Relaxed structures: Al2GaP2As

One point defect at a time was put into Al2GaP2As: Ga vacancy; Al vacancy (next to 4 P). The perfect cell has 24 atoms. Its lattice was held, and the atoms relaxed.

A neutral Ga vacancy in Al2GaP2As (P3m1), 24-atom cell, relaxed in PBE (VASP):
{"group": "P3m1", "cell": {"a": 7.895, "c": 9.668}, "sites": [["Al", "1b", "1/3", "2/3", 0.333], ["Al", "1c", "2/3", "1/3", 0.0107], ["Al", "3d", 0.1661, 0.3323, 0.0041], ["Al", "3d", 0.327, 0.1635, 0.3382], ["As", "1c", "2/3", "1/3", 0.7514], ["As", "3d", 0.1528, 0.3057, 0.7447], ["Ga", "3d", 0.0037, 0.5019, 0.6605], ["P", "1a", 0, 0, 0.4214], ["P", "1b", "1/3", "2/3", 0.0838], ["P", "3d", 0.3313, 0.1657, 0.0871], ["P", "3d", 0.5002, 0.0004, 0.4122]]}

A neutral Al vacancy (next to 4 P) in Al2GaP2As (P3m1), 24-atom cell, spin-polarized, relaxed in PBE (VASP):
{"group": "P3m1", "cell": {"a": 7.895, "c": 9.668}, "sites": [["Al", "1b", "1/3", "2/3", 0.0098], ["Al", "3d", 0.0003, 0.5002, 0.3342], ["Al", "3d", 0.3298, 0.1649, 0.0121], ["As", "1b", "1/3", "2/3", 0.7513], ["As", "3d", 0.3317, 0.1658, 0.7526], ["Ga", "1c", "2/3", "1/3", 0.6597], ["Ga", "3d", 0.166, 0.332, 0.6519], ["P", "1a", 0, 0, 0.09], ["P", "1c", "2/3", "1/3", 0.413], ["P", "3d", 0.1679, 0.3358, 0.4102], ["P", "3d", 0.5004, 0.0007, 0.0865]]}
